Trigonal Pb2Cd3SnS6 from first principles

Pb2Cd3SnS6 was modelled from Pb2Cd3SnSe6 (P3m1; itself made from PbSe by substitution) by replacing Se by S.

How was it computed?
The geometry is from r2SCAN (VASP, 450 eV cutoff) under symmetry constraints. Single-point runs followed with the hybrid HSE06 (VASP). Values from PBEsol (VASP) follow a separate relaxation.

Computing times, on virtual CPUs of a shared Intel Xeon server
Method | k-points | One run
r2SCAN (VASP) | 7×7×1 | 4.2 min on 1 CPU
PBEsol (VASP) | 7×7×1 | 1.9 min on 1 CPU
MS-PBEl (VASP) | 7×7×1 | 3.4 min on 1 CPU
M11 (VASP) | 4×4×1 | 4.2 min on 12 CPUs
HSE06 (VASP) | 4×4×1 | 2.6 min on 12 CPUs
One run is the wall time to compute the 12-atom cell from scratch, at fixed geometry with those k-points, plus any analysis of its bands, orbitals and charges, which differs between methods.

Spin-orbit coupling is left out of the properties listed below, though the crystal holds Pb. The formation energy's elemental references include the S8 molecule. Optical values are for the mean permittivity over polarisations, from direct transitions, broadened by 0.1 eV or more, and lack excitons, local fields and phonons. They have a k-mesh of their own (10×10×2), which can leave them a few per cent off. For HSE06 they come from the transitions of r2SCAN, all moved by the difference between the direct gaps, which can jump by a few tenths of an eV where that gap changes its k-point or its bands. The onset of absorption is not the band gap. In tests on known crystals, it was typically 23% too low in PBEsol and 8% too low in r2SCAN, but 9% too high with the hybrid HSE06.

Where are the atoms?
The crystal is trigonal (P3m1). Its primitive cell in POSCAR format:
Pb2Cd3SnS6
1.0
4.0156 0 0
-2.0078 3.4776 0
0 0 19.7582
S Cd Sn Pb
6 3 1 2
Direct
0.6667 0.3333 0.0784
0 0 0.2624
0.3333 0.6667 0.4347
0.6667 0.3333 0.5875
0 0 0.7422
0.3333 0.6667 0.8943
0 0 0.5114
0.3333 0.6667 0.665
0.6667 0.3333 0.8189
0.6667 0.3333 0.3486
0 0 0.9865
0.3333 0.6667 0.1699

What does the calculation predict?
Property | Method and value
Band gap (eV) | r2SCAN gives 0.49, HSE06 gives 0.83, PBEsol gives 0.16
Formation energy (eV/atom) | r2SCAN gives −0.632, PBEsol gives −0.518
Volume per atom (Å³) | r2SCAN gives 22.99, PBEsol gives 22.24
Onset of strong absorption (10 per μm), in eV | r2SCAN gives 1.63, HSE06 gives 1.80, PBEsol gives 1.34

In r2SCAN the gap is indirect; the conduction edge is mainly Cd s. M11 typically makes a semiconductor's gap 4.2 eV too wide. The hybrid M11 in the program VASP disagrees on the band gap, giving 4.43 eV.

What is known of its stability?
At 0 K, the machine-learned potential PET-OMAD-S finds no imaginary vibration in a supercell of 48 atoms.